Computed properties of LaHBrI (R3m)

This crystal was modelled from LaFBrI (R3m) by replacing F by H.

We optimised the atoms and lattice with plane-wave HSE06+D3 in VASP, keeping the symmetry. We then ran RPA@r2SCAN (VASP) on the result. For comparison we relaxed it with r2SCAN+D3(BJ) (our DFT code).

Computing times, on virtual CPUs of a shared Intel Xeon server
Method | k-points | One run
HSE06+D3 (VASP) | 3×3×3 | not given
r2SCAN+D3(BJ) (our DFT code) | 7×7×7 | 64 s on 1 CPU
LAK (VASP) | 7×7×7 | not given
DD-PBE0 (VASP) | 4×4×4 | not given
RPA@r2SCAN (VASP) | n/a | not given
HSE06+BSE (VASP) | 6×6×6 | not given
One run is the wall time to compute the 4-atom cell from scratch, at fixed geometry with those k-points, plus any analysis of its bands, orbitals and charges, which differs between methods. One run of DD-PBE0 (VASP) leaves out the run for its permittivity. Semilocal runs correct the energies, forces and stresses of HSE06+D3 (VASP) for a coarse k-mesh, and a single run's time leaves them out. The time of a method with +BSE in its name includes its semilocal bands and screening, but not the run whose gap it borrows. The RPA's time for a cell covers about twenty starts of its program, on the primitive cell and several k-meshes, which count as one run.

Spin-orbit coupling is left out of the properties listed below, though the crystal holds I. The formation energy's elemental references include the Br2 molecule and the I2 molecule. The RPA's numerical error is about 5 meV per atom in a crystal with a clear gap and 15 in one without, or at times three times that, so it doesn't resolve smaller differences. HSE06+D3 (VASP): In tests on layered crystals, this functional mostly had a layer's own lattice within 1%, but put the layers 2 to 3% too far apart. The HSE06+D3 k-mesh is coarse, which can put its gap about 0.1 eV off.

The crystal is trigonal (R3m). Its primitive cell in fractional coordinates:
a, b, c = 4.155, 4.155, 7.925 Å; α, β, γ = 105.2°, 105.2°, 60°
H 0.3321 0.3321 0.9962
Br 0.751 0.751 0.253
I 0.5703 0.5703 0.7108
La 0.0004 0.0004 0.0013

Band gap (eV): HSE06+D3 gives 4.41, r2SCAN+D3(BJ) gives 3.66
Formation energy (eV/atom): r2SCAN+D3(BJ) gives −1.846, RPA@r2SCAN gives −1.706
Volume per atom (Å³): HSE06+D3 gives 28.23, r2SCAN+D3(BJ) gives 27.82
Harmonic-mean hole mass (m_e): r2SCAN+D3(BJ) gives 1.36

In HSE06+D3 the gap is indirect.

At 0 K, HSE06+D3 finds no imaginary vibration at the zone centre.